Relaxed structures: CaPo

In CaPo, a fraction x of the Po atoms was replaced by Te. Every composition used one cell of 8 atoms with 4 of these sites, and the atoms and the lattice relaxed.

CaPo (Fm-3m), relaxed in HSE06 (VASP):
{"group": "Fm-3m", "cell": {"a": 6.539}, "sites": [["Ca", "4a", 0, 0, 0], ["Po", "4b", 0, 0, 0.5]]}

CaPo (Fm-3m), relaxed in PBEsol (VASP):
{"group": "Fm-3m", "cell": {"a": 6.455}, "sites": [["Ca", "4a", 0, 0, 0], ["Po", "4b", 0, 0, 0.5]]}

CaPo (Fm-3m), relaxed in GAM (VASP):
{"group": "Fm-3m", "cell": {"a": 6.698}, "sites": [["Ca", "4a", 0, 0, 0], ["Po", "4b", 0, 0, 0.5]]}

CaPo (Fm-3m), relaxed in r2SCAN+D4 (VASP):
{"group": "Fm-3m", "cell": {"a": 6.52}, "sites": [["Ca", "4a", 0, 0, 0], ["Po", "4b", 0, 0, 0.5]]}

Ca4Po3Te (Pm-3m), relaxed in PBEsol (VASP):
{"group": "Pm-3m", "cell": {"a": 6.417}, "sites": [["Ca", "1a", 0, 0, 0], ["Ca", "3c", 0, 0.5, 0.5], ["Po", "3d", 0, 0, 0.5], ["Te", "1b", 0.5, 0.5, 0.5]]}

Ca4Po3Te (Pm-3m), relaxed in GAM (VASP):
{"group": "Pm-3m", "cell": {"a": 6.651}, "sites": [["Ca", "1a", 0, 0, 0], ["Ca", "3c", 0, 0.5, 0.5], ["Po", "3d", 0, 0, 0.5], ["Te", "1b", 0.5, 0.5, 0.5]]}

Ca2PoTe (P4/mmm), relaxed in HSE06 (VASP):
{"group": "P4/mmm", "cell": {"a": 4.569, "c": 6.461}, "sites": [["Ca", "1a", 0, 0, 0], ["Ca", "1d", 0.5, 0.5, 0.5], ["Po", "1c", 0.5, 0.5, 0], ["Te", "1b", 0, 0, 0.5]]}

Ca2PoTe (P4/mmm), relaxed in PBEsol (VASP):
{"group": "P4/mmm", "cell": {"a": 4.51, "c": 6.378}, "sites": [["Ca", "1a", 0, 0, 0], ["Ca", "1d", 0.5, 0.5, 0.5], ["Po", "1c", 0.5, 0.5, 0], ["Te", "1b", 0, 0, 0.5]]}

Ca2PoTe (P4/mmm), relaxed in GAM (VASP):
{"group": "P4/mmm", "cell": {"a": 4.669, "c": 6.604}, "sites": [["Ca", "1a", 0, 0, 0], ["Ca", "1d", 0.5, 0.5, 0.5], ["Po", "1c", 0.5, 0.5, 0], ["Te", "1b", 0, 0, 0.5]]}

Ca2PoTe (P4/mmm), relaxed in r2SCAN+D4 (VASP):
{"group": "P4/mmm", "cell": {"a": 4.556, "c": 6.444}, "sites": [["Ca", "1a", 0, 0, 0], ["Ca", "1d", 0.5, 0.5, 0.5], ["Po", "1c", 0.5, 0.5, 0], ["Te", "1b", 0, 0, 0.5]]}

Ca4PoTe3 (Pm-3m), relaxed in PBEsol (VASP):
{"group": "Pm-3m", "cell": {"a": 6.339}, "sites": [["Ca", "1b", 0.5, 0.5, 0.5], ["Ca", "3d", 0, 0, 0.5], ["Po", "1a", 0, 0, 0], ["Te", "3c", 0, 0.5, 0.5]]}

Ca4PoTe3 (Pm-3m), relaxed in GAM (VASP):
{"group": "Pm-3m", "cell": {"a": 6.553}, "sites": [["Ca", "1b", 0.5, 0.5, 0.5], ["Ca", "3d", 0, 0, 0.5], ["Po", "1a", 0, 0, 0], ["Te", "3c", 0, 0.5, 0.5]]}

CaTe (Fm-3m), relaxed in HSE06 (VASP):
{"group": "Fm-3m", "cell": {"a": 6.381}, "sites": [["Ca", "4a", 0, 0, 0], ["Te", "4b", 0, 0, 0.5]]}

CaTe (Fm-3m), relaxed in GAM (VASP):
{"group": "Fm-3m", "cell": {"a": 6.502}, "sites": [["Ca", "4a", 0, 0, 0], ["Te", "4b", 0, 0, 0.5]]}

CaTe (Fm-3m), relaxed in r2SCAN+D4 (VASP):
{"group": "Fm-3m", "cell": {"a": 6.363}, "sites": [["Ca", "4a", 0, 0, 0], ["Te", "4b", 0, 0, 0.5]]}
